Relaxed structures: RbSO2F

Films of RbSO2F with (001) faces were cut to different thicknesses. Each has the bulk's composition, and bare surfaces. The in-plane lattice was held at the bulk's, and all atoms relaxed.

RbSO2F (P21/m), relaxed in PBEsol (VASP):
{"group": "P2_1/m", "cell": {"a": 4.727, "b": 5.928, "c": 7.114, "beta": 106.69}, "sites": [["F", "2e", 0.2051, 0.75, 0.1222], ["O", "4f", 0.3336, 0.0445, 0.7018], ["Rb", "2e", 0.1612, 0.25, 0.2887], ["S", "2e", 0.3999, 0.25, 0.8239]]}

The (001) surface of RbSO2F (P21/m), 6.8 Å film, relaxed in PBEsol (VASP):
10
Lattice="4.7271 0 0 0 5.9284 0 0 0 18.1473" pbc="T T F"
F 4.101 1.482 6.625
S 2.348 1.482 6.799
O 2.201 0.262 7.63
O 2.201 2.702 7.63
Rb 4.59 4.446 7.744
Rb 2.179 1.482 10.404
O 4.568 3.226 10.518
O 4.568 5.666 10.518
S 4.42 4.446 11.348
F 2.668 4.446 11.522

The (001) surface of RbSO2F (P21/m), 13.6 Å film, relaxed in PBEsol (VASP):
20
Lattice="4.7271 0 0 0 5.9284 0 0 0 24.9607" pbc="T T F"
F 4.017 1.482 6.583
S 2.266 1.482 6.79
O 2.133 0.261 7.621
O 2.133 2.703 7.621
Rb 4.519 4.446 7.669
Rb 2.167 1.482 10.451
O 4.536 3.229 10.451
O 4.536 5.664 10.451
S 4.475 4.446 11.287
F 2.725 4.446 11.661
F 1.358 1.482 13.3
S 4.335 1.482 13.674
O 4.275 0.265 14.51
O 4.275 2.699 14.51
Rb 1.916 4.446 14.509
Rb 4.291 1.482 17.292
O 1.951 3.226 17.34
O 1.951 5.667 17.34
S 1.818 4.446 18.17
F 0.066 4.446 18.378

The (001) surface of RbSO2F (P21/m), 20.4 Å film, relaxed in PBEsol (VASP):
30
Lattice="4.7271 0 0 0 5.9284 0 0 0 31.774" pbc="T T F"
F 3.914 1.482 6.536
S 2.163 1.482 6.746
O 2.032 0.261 7.577
O 2.032 2.703 7.577
Rb 4.418 4.446 7.624
Rb 2.068 1.482 10.415
O 4.438 3.229 10.404
O 4.438 5.664 10.404
S 4.375 4.446 11.24
F 2.622 4.446 11.607
F 1.273 1.482 13.265
S 4.251 1.482 13.661
Rb 1.838 4.446 14.447
O 4.201 0.264 14.496
O 4.201 2.7 14.496
Rb 4.287 1.482 17.327
O 1.924 3.228 17.278
O 1.924 5.664 17.278
S 1.874 4.446 18.113
F 0.125 4.446 18.509
F 3.503 1.482 20.167
S 1.75 1.482 20.534
O 1.687 0.265 21.37
O 1.687 2.699 21.37
Rb 4.058 4.446 21.359
Rb 1.707 1.482 24.15
O 4.093 3.226 24.197
O 4.093 5.667 24.197
S 3.962 4.446 25.028
F 2.211 4.446 25.238
